Crystal record: WHfSi2 (P21/m)

WHfSi2 was modelled from WTiSi2 (P21/m; itself made from TiSi by substitution) by replacing Ti by Hf.

r2SCAN: meta-GGA DFT, gave the structure
HSE06: hybrid DFT, relaxed for itself

Computing times, on virtual CPUs of a shared AMD EPYC server
Method | k-points | One run
r2SCAN | 8×10×7 | 2.2 min on 1 CPU
r2SCAN+SOC | 8×10×7 | 1.7 min on 4 CPUs
HSE06 | 7×8×6 | 73 s on 6 CPUs
HSE12s | 7×8×6 | 93 s on 6 CPUs
One run is the wall time to compute the 8-atom cell from scratch, at fixed geometry with those k-points, plus any analysis of its bands, orbitals and charges, which differs between methods.

The resistivity is only the part that phonons cause in a perfect, ordered crystal, by the Boltzmann equation with harmonic phonons and no thermal expansion. In tests, half of 74 compounds measured 1.1 to 2 times r2SCAN's value, or 1.2 to 2.1 times PBEsol's, in part from their defects. A quarter measured more, carbides often several times as much, and a few about a third less than was computed. Spin-orbit coupling is left out, and can matter with Hf or W: in tests with Ta, W, Re, Ir and Pt, leaving it out put the resistivity 4 to 36% low. The mean over directions is the inverse of the mean conductivity, and is near a polycrystal's value. HSE06 tends to make a metal's bands too wide and its moments too large, so a GGA is often nearer to measurement.

The crystal is monoclinic (P21/m). Its primitive cell in JSON:
{"lattice_angstrom": [[4.9788, 0.0, 0.1455], [0.0, 4.0899, 0.0], [0.1861, 0.0, 6.0937]], "species": ["Si", "Si", "Si", "Si", "Hf", "Hf", "W", "W"], "fractional": [[0.8614, 0.75, 0.562], [0.1386, 0.25, 0.438], [0.3339, 0.25, 0.9762], [0.6661, 0.75, 0.0238], [0.353, 0.75, 0.6764], [0.647, 0.25, 0.3236], [0.8528, 0.25, 0.8183], [0.1472, 0.75, 0.1817]]}

Property | Method and value
Formation energy (eV/atom) | r2SCAN gives −0.377, HSE06 gives −0.397
Volume per atom (Å³) | r2SCAN gives 15.50, HSE06 gives 15.49
Resistivity from phonons at 300 K (mean over directions), in μΩ cm | r2SCAN gives 62.0

It has no band gap in r2SCAN, and the states at the Fermi level are mainly W d and Hf d. It has none in HSE06 or HSE12s either.

At 0 K, r2SCAN finds no imaginary vibration in a supercell of 144 atoms, though the machine-learned potential PET-OMat-S finds it unstable, with imaginary vibration in a supercell of 64 atoms (down to 28i cm⁻¹).